Sn2HgBi2 (I4/mmm)

The starting structure is a calculated one from the Alexandria database (agm002946853).

Method
The geometry is from r2SCAN (our DFT code, 500 eV cutoff) under symmetry constraints. Values from PBEsol (our DFT code), the machine-learned potential PET-OMat-S and optB86b-vdW (VASP) follow a separate relaxation.

Computing times, on virtual CPUs of a shared AMD EPYC server
Method | k-points | One run
r2SCAN (our DFT code) | 8×8×8 | 49 s on 1 CPU
r2SCAN (GPAW) | 8×8×8 | not given
PBEsol (our DFT code) | 8×8×8 | 33 s on 1 CPU
optB86b-vdW (VASP) | 8×8×8 | not given
r2SCAN+SOC (our DFT code) | 8×8×8 | 62 s on 2 CPUs
OFR2 (VASP) | 8×8×8 | not given
HSE06 (our DFT code) | 7×7×7 | 38 s on 8 CPUs
PET-OMat-S | n/a | under 1 s on 1 CPU
One run is the wall time to compute the 5-atom cell from scratch, at fixed geometry with those k-points, plus any analysis of its bands, orbitals and charges, which differs between methods.

A machine-learned potential finds that this structure, once disturbed, distorts and gains at least 58 meV per atom. The density of states is a broadened average over interpolated bands, and can be 20% or more from the value at the Fermi level itself.

Structure
The crystal is tetragonal (I4/mmm). Its primitive cell in fractional coordinates:
a, b, c = 5.064, 5.064, 7.923 Å; α, β, γ = 108.64°, 71.36°, 90°
Sn 0.75 0.75 0.5
Sn 0.25 0.25 0.5
Hg 0 0 0
Bi 0.3747 0.6253 0.2505
Bi 0.6253 0.3747 0.7495

Stability
At 0 K, PBEsol finds no imaginary vibration at the zone centre, though PET-OMat-S finds almost no stiffness against one strain. In r2SCAN it is unstable against its elements.

Properties
Property | Method and value
Formation energy (eV/atom) | r2SCAN gives 0.152, PBEsol gives 0.120, PET-OMat-S gives 0.096, optB86b-vdW gives 0.098
Volume per atom (Å³) | r2SCAN gives 36.25, PBEsol gives 33.37, PET-OMat-S gives 36.38, optB86b-vdW gives 34.62
Density of states at E_F (states/eV per atom) | r2SCAN gives 0.32, PBEsol gives 0.33, optB86b-vdW gives 0.34
Highest phonon at Γ (cm⁻¹) | PBEsol gives 130, PET-OMat-S gives 121

It has no band gap in r2SCAN, and the states at the Fermi level are mainly Bi p and Sn p. It has none in HSE06 either. SOGGA11 in the program VASP has no result, as its relaxation didn't settle in 14 steps.